Ti2AlO (P63/mmc)

The starting structure is a calculated one, made by putting other elements into a structure from the Materials Project or the Crystallography Open Database and relaxing it with the learned potential PET-OMat.

Structure relaxed by r2SCAN in our DFT code. Relaxed separately: PBEsol (our DFT code).

Computing times, on virtual CPUs of a shared Intel Xeon server
Method | k-points | One run
r2SCAN (our DFT code) | 15×15×3 | 44 s on 1 CPU
PBEsol (our DFT code) | 15×15×3 | 28 s on 1 CPU
mBEEF (VASP) | 15×15×3 | not given
SCAN (VASP) | 15×15×3 | not given
HSE06 (our DFT code) | 12×12×3 | 50 s on 4 CPUs
HSE12 (our DFT code) | 12×12×3 | 56 s on 4 CPUs
PBEsol+DMFT (w2dynamics) | 20×20×4 | not given
One run is the wall time to compute the 8-atom cell from scratch, at fixed geometry with those k-points, plus any analysis of its bands, orbitals and charges, which differs between methods. DMFT's k-points and times are for primitive cells, which can have fewer atoms, and one run covers its bands and all the iterations of its loop.

The resistivity is only the part that phonons cause in a perfect, ordered crystal, by the Boltzmann equation with harmonic phonons and no thermal expansion. In tests, half of 74 compounds measured 1.1 to 2 times r2SCAN's value, or 1.2 to 2.1 times PBEsol's, in part from their defects. A quarter measured more, carbides often several times as much, and a few about a third less than was computed. Oxides are less sure: in IrO₂, both functionals give only about a quarter of a clean crystal's value. With a mean free path under about 3 nm a real metal's resistivity begins to saturate. That is left out, and may be why PBEsol puts titanium's and vanadium's about 25% high. Vanadium's is 60% high in r2SCAN, which makes its coupling too strong. The mean over directions is the inverse of the mean conductivity, and is near a polycrystal's value.

{"space_group": "P63/mmc (No. 194)", "abc_angstrom": [2.893, 2.893, 14.129], "angles": [90, 90, 120], "sites": [["O", "2a", 0, 0, 0], ["Al", "2c", 0.3333, 0.6667, 0.25], ["Ti", "4f", 0.6667, 0.3333, 0.0937]]}

At 0 K, r2SCAN finds no imaginary vibration in a supercell of 400 atoms.

Method | Formation energy (eV/atom) | Volume per atom (Å³) | Resistivity from phonons at 300 K (mean over directions), in μΩ cm | Bulk modulus (GPa)
r2SCAN | −1.611 | 12.80 | 57.5 | n/a
PBEsol | −1.561 | 12.64 | 80.1 | 165

It has no band gap in r2SCAN, and the states at the Fermi level are mainly Ti d. It has none in HSE06 or HSE12 either. Dynamical mean-field theory (PBEsol+DMFT in w2dynamics; U = 4.6 eV and J = 0.57 eV on Ti d; a static U of 8 eV on O p) describes the paramagnet at 600 K. Such results depend on U and J, and some true Mott insulators stay metals. The paramagnet is a Fermi liquid. It has a mass enhancement of 1.2 and no large unscreened d moment.